Computed properties of Pd2CuSn (I4/mmm)

This crystal was derived from Pd2CuIn (I4/mmm) by replacing In by Sn.

The geometry is from r2SCAN (our DFT code, 500 eV cutoff) under symmetry constraints. Values from PBEsol (our DFT code), the machine-learned potential MACE-MPA-0 and TM (VASP) follow a separate relaxation.

Computing times, on virtual CPUs of a shared Intel Xeon server
Method | k-points | One run
r2SCAN (our DFT code) | 10×10×10 | 59 s on 1 CPU
r2SCAN (VASP) | 10×10×10 | not given
PBEsol (our DFT code) | 10×10×10 | 38 s on 1 CPU
r2SCAN+SOC (our DFT code) | 10×10×10 | 64 s on 1 CPU
TM (VASP) | 10×10×10 | not given
MACE-MPA-0 | n/a | under 1 s on 1 CPU
One run is the wall time to compute the 4-atom cell from scratch, at fixed geometry with those k-points, plus any analysis of its bands, orbitals and charges, which differs between methods.

TM is Tao and Mo's meta-GGA, which comes from an expansion of the density matrix. The density of states is a broadened average over interpolated bands, and can be 20% or more from the value at the Fermi level itself.

The crystal is tetragonal (I4/mmm). Its primitive cell in extended XYZ format, in Å:
4
Lattice="-2.9425 2.2469 2.8774 -4.6888 -0.04 0 -1.7463 -2.2869 2.8774" pbc="T T T"
Cu 0 0 0
Pd -7.033 -0.06 4.316
Pd -2.344 -0.02 1.439
Sn -4.689 -0.04 2.877

Property | Method and value
Formation energy (eV/atom) | r2SCAN gives −0.391, PBEsol gives −0.427, MACE-MPA-0 gives −0.415, TM gives −0.479
Volume per atom (Å³) | r2SCAN gives 15.33, PBEsol gives 15.04, MACE-MPA-0 gives 15.66, TM gives 15.09
Bulk modulus (GPa) | PBEsol gives 168, MACE-MPA-0 gives 130
Density of states at E_F (states/eV per atom) | r2SCAN gives 0.43, PBEsol gives 0.42, TM gives 0.41
Shear modulus (GPa) | PBEsol gives 46, MACE-MPA-0 gives 42
Debye temperature from elasticity (K) | PBEsol gives 278, MACE-MPA-0 gives 269

It has no band gap in r2SCAN. The hybrid HISS in our DFT code has no result, as it relaxes the parent to another structure. The hybrid HSE06 in our DFT code has no result, as it relaxes the crystal to another structure.

A sample of this composition has been made, with a cell that fits Pmmm (Evstigneeva and Genkin, 1983).

At 0 K, r2SCAN finds no imaginary vibration at the zone centre.